Relaxed structures: FePdNi2

A uniaxial stress strained FePdNi2 along [0001]. Positive strain is tensile. The atoms and the rest of the lattice relaxed, so that the only stress is the imposed one.

FePdNi2 (R3m), -1% uniaxial strain along [0001], spin-polarized, relaxed in r2SCAN (VASP):
{"group": "R3m", "cell": {"a": 2.614, "c": 24.679}, "sites": [["Fe", "3a", 0, 0, 0.9958], ["Ni", "3a", 0, 0, 0.2496], ["Ni", "3a", 0, 0, 0.5044], ["Pd", "3a", 0, 0, 0.7502]]}

FePdNi2 (R3m), -1% uniaxial strain along [0001], spin-polarized, relaxed in PBEsol (VASP):
{"group": "R3m", "cell": {"a": 2.582, "c": 24.496}, "sites": [["Fe", "3a", 0, 0, 0.0042], ["Ni", "3a", 0, 0, 0.4958], ["Ni", "3a", 0, 0, 0.75], ["Pd", "3a", 0, 0, 0.25]]}

FePdNi2 (R3m), -2% uniaxial strain along [0001], spin-polarized, relaxed in r2SCAN (VASP):
{"group": "R3m", "cell": {"a": 2.622, "c": 24.43}, "sites": [["Fe", "3a", 0, 0, 0.0042], ["Ni", "3a", 0, 0, 0.4956], ["Ni", "3a", 0, 0, 0.7504], ["Pd", "3a", 0, 0, 0.2498]]}

FePdNi2 (R3m), -2% uniaxial strain along [0001], spin-polarized, relaxed in PBEsol (VASP):
{"group": "R3m", "cell": {"a": 2.59, "c": 24.248}, "sites": [["Fe", "3a", 0, 0, 0.9957], ["Ni", "3a", 0, 0, 0.25], ["Ni", "3a", 0, 0, 0.5042], ["Pd", "3a", 0, 0, 0.75]]}

FePdNi2 (R3m), -3% uniaxial strain along [0001], spin-polarized, relaxed in r2SCAN (VASP):
{"group": "R3m", "cell": {"a": 2.631, "c": 24.181}, "sites": [["Fe", "3a", 0, 0, 0.9957], ["Ni", "3a", 0, 0, 0.2497], ["Ni", "3a", 0, 0, 0.5044], ["Pd", "3a", 0, 0, 0.7502]]}

FePdNi2 (R3m), -3% uniaxial strain along [0001], spin-polarized, relaxed in PBEsol (VASP):
{"group": "R3m", "cell": {"a": 2.598, "c": 24.001}, "sites": [["Fe", "3a", 0, 0, 0.9957], ["Ni", "3a", 0, 0, 0.25], ["Ni", "3a", 0, 0, 0.5042], ["Pd", "3a", 0, 0, 0.75]]}

FePdNi2 (R3m), -3% uniaxial strain along [0001], other dimensions held, spin-polarized, relaxed in r2SCAN (VASP):
{"group": "R3m", "cell": {"a": 2.606, "c": 24.181}, "sites": [["Fe", "3a", 0, 0, 0.9957], ["Ni", "3a", 0, 0, 0.2496], ["Ni", "3a", 0, 0, 0.5044], ["Pd", "3a", 0, 0, 0.7502]]}

FePdNi2 (R3m), -3% uniaxial strain along [0001], other dimensions held, spin-polarized, relaxed in PBEsol (VASP):
{"group": "R3m", "cell": {"a": 2.576, "c": 24.001}, "sites": [["Fe", "3a", 0, 0, 0.0043], ["Ni", "3a", 0, 0, 0.4958], ["Ni", "3a", 0, 0, 0.75], ["Pd", "3a", 0, 0, 0.2499]]}
